Relaxed structures: Ca2PtP

Films of Ca2PtP with (010) faces were cut to different thicknesses. Each has the bulk's composition, and bare surfaces. Indices refer to the conventional cell of the ordered crystal (Amm2). The in-plane lattice was held at the bulk's, and all atoms relaxed.

Ca2PtP (Amm2), relaxed in PBEsol:
{"group": "Amm2", "cell": {"a": 4.28, "b": 4.283, "c": 9.77}, "sites": [["Ca", "2a", 0, 0, 0.0004], ["Ca", "2b", 0.5, 0, 0.7101], ["P", "2b", 0.5, 0, 0.4069], ["Pt", "2a", 0, 0, 0.3007]]}

The (010) surface of Ca2PtP (Amm2), 4.3 Å film, relaxed in r2SCAN:
8
Lattice="9.8258 0 0 0 4.3195 0 0 0 15.1418" pbc="T T F"
Ca 5.702 0 6.181
Ca 1.309 2.16 6.161
Pt 3.026 0 7.275
P 3.896 2.16 7.316
P 8.809 2.16 7.826
Pt 7.939 0 7.867
Ca 0.789 0 8.96
Ca 6.222 2.16 8.981

The (010) surface of Ca2PtP (Amm2), 4.3 Å film, relaxed in PBEsol:
8
Lattice="9.7691 0 0 0 4.2797 0 0 0 15.1418" pbc="T T F"
Ca 5.683 0 6.198
Ca 1.282 2.14 6.182
Pt 3.001 0 7.253
P 3.888 2.14 7.263
Pt 7.885 0 7.889
P 8.772 2.14 7.879
Ca 0.799 0 8.944
Ca 6.166 2.14 8.96

The (010) surface of Ca2PtP (Amm2), 6.4 Å film, relaxed in r2SCAN:
12
Lattice="9.8258 0 0 0 4.3195 0 0 0 17.2836" pbc="T T F"
P 8.676 2.16 6.302
Pt 7.996 0 6.439
Ca 5.114 0 6.768
Ca 1.899 2.16 6.817
Pt 2.68 0 8.642
Ca 9.664 0 8.642
P 4.413 2.16 8.642
Ca 7.151 2.16 8.642
Ca 5.114 0 10.515
Ca 1.899 2.16 10.466
Pt 7.996 0 10.844
P 8.676 2.16 10.982

The (010) surface of Ca2PtP (Amm2), 6.4 Å film, relaxed in PBEsol:
12
Lattice="9.7691 0 0 0 4.2797 0 0 0 17.2836" pbc="T T F"
P 8.639 2.14 6.329
Pt 7.937 0 6.465
Ca 5.078 0 6.774
Ca 1.895 2.14 6.823
Pt 2.724 0 8.642
Ca 9.625 0 8.642
P 4.336 2.14 8.642
Ca 7.086 2.14 8.642
Ca 5.078 0 10.51
Ca 1.895 2.14 10.461
Pt 7.937 0 10.819
P 8.639 2.14 10.955

The (010) surface of Ca2PtP (Amm2), 8.6 Å film, relaxed in r2SCAN:
16
Lattice="9.8258 0 0 0 4.3195 0 0 0 19.4254" pbc="T T F"
P 8.59 2.16 6.522
Ca 5.313 0 6.672
Pt 8.078 0 6.825
Ca 1.674 2.16 6.778
Pt 2.651 0 8.321
P 4.358 2.16 8.265
Ca 7.143 2.16 9.034
Ca 9.711 0 9.11
Ca 4.799 0 10.315
Ca 2.23 2.16 10.392
Pt 7.564 0 11.104
P 9.271 2.16 11.16
Pt 3.165 0 12.6
Ca 6.587 2.16 12.648
Ca 0.4 0 12.754
P 3.677 2.16 12.903

The (010) surface of Ca2PtP (Amm2), 8.6 Å film, relaxed in PBEsol:
16
Lattice="9.7691 0 0 0 4.2797 0 0 0 19.4254" pbc="T T F"
P 8.537 2.14 6.519
Ca 5.271 0 6.687
Ca 1.659 2.14 6.792
Pt 8.017 0 6.852
Pt 2.702 0 8.321
P 4.28 2.14 8.271
Ca 7.095 2.14 9.011
Ca 9.684 0 9.1
Ca 4.799 0 10.326
Ca 2.211 2.14 10.414
Pt 7.586 0 11.104
P 9.164 2.14 11.154
Pt 3.133 0 12.573
Ca 6.544 2.14 12.634
Ca 0.387 0 12.738
P 3.652 2.14 12.906
